Relaxed structures: Bi2InSbTe6

Biaxial strain was applied to a sheet of Bi2InSbTe6 in its plane. Positive strain is tensile. Only the atoms relaxed in the strained cells.

A sheet of Bi2InSbTe6, +0.5% biaxial strain in its plane, relaxed in PBE (GPAW):
10
Lattice="0 -7.5923 0 4.3877 0 0 0 0 20.3935" pbc="T T F"
Te 2.194 -1.192 6.493
Te 0 -5.161 6.6
Bi 0 -2.543 8.122
In 2.194 -6.331 8.179
Te 0 -7.525 10.137
Te 2.194 -3.861 10.174
Bi 0 -5.072 12.19
Sb 2.194 -1.233 12.17
Te 0 -2.412 13.836
Te 2.194 -6.428 13.911

A sheet of Bi2InSbTe6, +1% biaxial strain in its plane, relaxed in PBE (GPAW):
10
Lattice="0 -7.6301 0 4.4096 0 0 0 0 20.3935" pbc="T T F"
Te 2.205 -1.195 6.515
Te 0 -5.184 6.615
Bi 0 -2.555 8.132
In 2.205 -6.356 8.185
Te 0 -7.562 10.139
Te 2.205 -3.888 10.173
Bi 0 -5.099 12.181
Sb 2.205 -1.238 12.162
Te 0 -2.424 13.816
Te 2.205 -6.464 13.892

A sheet of Bi2InSbTe6, +2% biaxial strain in its plane, relaxed in PBE (GPAW):
10
Lattice="0 -7.7056 0 4.4532 0 0 0 0 20.3935" pbc="T T F"
Te 0 -5.228 6.645
Te 2.227 -1.203 6.562
In 2.227 -6.407 8.197
Bi 0 -2.579 8.155
Te 0 -7.634 10.142
Te 2.227 -3.943 10.173
Sb 2.227 -1.246 12.145
Bi 0 -5.156 12.164
Te 0 -2.447 13.773
Te 2.227 -6.539 13.856
